Relaxed structures: CdZnSSe

In CdZnSSe, every Zn atom was replaced by Mg or Pb. Each began in the structure of CdZnSSe, and the atoms and the lattice relaxed within its symmetry.

CdMgSSe (P3m1), relaxed in PBE (VASP):
{"group": "P3m1", "cell": {"a": 4.22, "c": 13.711}, "sites": [["Cd", "1a", 0, 0, 0.7439], ["Cd", "1c", "2/3", "1/3", 0.9923], ["Mg", "1a", 0, 0, 0.2565], ["Mg", "1c", "2/3", "1/3", 0.5078], ["S", "1a", 0, 0, 0.556], ["S", "1c", "2/3", "1/3", 0.8047], ["Se", "1a", 0, 0, 0.0666], ["Se", "1c", "2/3", "1/3", 0.3182]]}

CdPbSSe (P3m1), unstable to distortion according to a learned potential, relaxed in PBE (VASP):
{"group": "P3m1", "cell": {"a": 4.359, "c": 15.789}, "sites": [["Cd", "1a", 0, 0, 0.7654], ["Cd", "1c", "2/3", "1/3", 0.9721], ["Pb", "1a", 0, 0, 0.2306], ["Pb", "1c", "2/3", "1/3", 0.5209], ["S", "1a", 0, 0, 0.5981], ["S", "1c", "2/3", "1/3", 0.8062], ["Se", "1a", 0, 0, 0.0292], ["Se", "1c", "2/3", "1/3", 0.3235]]}
